Crystal record: Ti3W5 (C2)

This crystal was modelled from Nb3W5 (C2; itself made from W by substitution) by replacing Nb by Ti.

The geometry is from r2SCAN (our DFT code, 500 eV cutoff) under symmetry constraints. Values from PBEsol (our DFT code) follow a separate relaxation.

Computing times, on virtual CPUs of a shared AMD EPYC server
Method | k-points | One run
r2SCAN (our DFT code) | 8×8×7 | 3.1 min on 1 CPU
PBEsol (our DFT code) | 8×8×7 | 1.9 min on 1 CPU
rSCAN (VASP) | 8×8×7 | not given
HSE06 (our DFT code) | 7×7×6 | 2.8 min on 6 CPUs
One run is the wall time to compute the 8-atom cell from scratch, at fixed geometry with those k-points, plus any analysis of its bands, orbitals and charges, which differs between methods.

The resistivity is only the part that phonons cause in a perfect, ordered crystal, by the Boltzmann equation with harmonic phonons and no thermal expansion. In tests, half of 74 compounds measured 1.1 to 2 times r2SCAN's value, or 1.2 to 2.1 times PBEsol's, in part from their defects. A quarter measured more, carbides often several times as much, and a few about a third less than was computed. Spin-orbit coupling is left out, and can matter with W: in tests with Ta, W, Re, Ir and Pt, leaving it out put the resistivity 4 to 36% low. The mean over directions is the inverse of the mean conductivity, and is near a polycrystal's value.

data_Ti3W5
_symmetry_space_group_name_H-M 'C2'
_symmetry_Int_Tables_number 5
_cell_length_a 5.479
_cell_length_b 8.994
_cell_length_c 5.488
_cell_angle_alpha 90
_cell_angle_beta 109.43
_cell_angle_gamma 90
loop_
_atom_site_label
_atom_site_fract_x
_atom_site_fract_y
_atom_site_fract_z
Ti1 0 0.0075 0
Ti2 0.2455 0.2464 0.7493
W1 0 0.4928 0
W2 0 0.991 0.5
W3 0 0.5071 0.5
W4 0.2524 0.2544 0.251

At 0 K, r2SCAN finds no imaginary vibration in a supercell of 64 atoms.

Property | r2SCAN | PBEsol
Formation energy (eV/atom) | −0.036 | −0.062
Volume per atom (Å³) | 15.94 | 15.61
Resistivity from phonons at 300 K (mean over directions), in μΩ cm | 21.54 | 18.97
Bulk modulus (GPa) | n/a | 229

It has no band gap in r2SCAN, and the states at the Fermi level are mainly W d and Ti d. It has none in HSE06 either.